Ag3VS2Se2 (Cmm2)

Ag3VS2Se2 was modelled from Li3VS2Se2 (Cmm2) by replacing Li by Na, then replacing Na by Ag.

Method
Our DFT code relaxed the cell in r2SCAN, with our DFT code's soft PAW datasets, plane waves to 500 eV, Gaussian smearing of 0.02 eV. That geometry also served for the hybrid HSE06 (our DFT code). A copy was also relaxed with PBEsol (our DFT code) and the machine-learned potential SevenNet-0.

Computing times, on virtual CPUs of a shared AMD EPYC server
Method | k-points | One run
r2SCAN (our DFT code) | 4×4×4 | 60 s on 1 CPU
PBEsol (our DFT code) | 4×4×4 | 28 s on 1 CPU
r2SCAN+D3(BJ) (our DFT code) | 4×4×4 | 34 s on 1 CPU
RS-DDH (VASP) | 2×2×2 | not given
HSE06 (our DFT code) | 3×3×3 | 78 s on 1 CPU
SevenNet-0 | n/a | under 1 s on 1 CPU
One run is the wall time to compute the 8-atom cell from scratch, at fixed geometry with those k-points, plus any analysis of its bands, orbitals and charges, which differs between methods. One run of RS-DDH (VASP) leaves out the run for its permittivity. Semilocal runs correct the energies, forces and stresses of HSE06 (our DFT code) for a coarse k-mesh, and a single run's time leaves them out.

The formation energy's elemental references include the S8 molecule. The HSE06 k-mesh is coarse, which can put its gap about 0.05 eV off.

Structure
The crystal is orthorhombic (Cmm2). Its primitive cell in extended XYZ format, in Å:
8
Lattice="4.1581 -4.4198 0 4.1581 4.4198 0 0 0 6.067" pbc="T T T"
Ag 0 0 5.995
Ag 2.079 2.21 2.961
Ag 2.079 -2.21 2.961
S 4.158 -2.614 1.664
S 4.158 2.614 1.664
V 0 0 2.953
Se 1.963 0 4.323
Se 6.353 0 4.323

Stability
At 0 K, r2SCAN finds no imaginary vibration at the zone centre.

Properties
Property | Method and value
Band gap (eV) | r2SCAN gives 0.77, HSE06 gives 1.60, PBEsol gives 0.64
Formation energy (eV/atom) | r2SCAN gives −0.443, PBEsol gives −0.347, SevenNet-0 gives −0.387
Volume per atom (Å³) | r2SCAN gives 27.88, PBEsol gives 26.22, SevenNet-0 gives 28.52
Bulk modulus (GPa) | PBEsol gives 28, SevenNet-0 gives 17
Harmonic-mean hole mass (m_e) | r2SCAN gives 0.70, HSE06 gives 0.66, PBEsol gives 0.64
Shear modulus (GPa) | PBEsol gives 11, SevenNet-0 gives 6
Debye temperature from elasticity (K) | PBEsol gives 173, SevenNet-0 gives 127

In r2SCAN the gap is indirect; the valence edge is mainly Se p and Ag d; the conduction edge is mainly V d. TM in the program VASP has no result, as its relaxation didn't settle in 14 steps.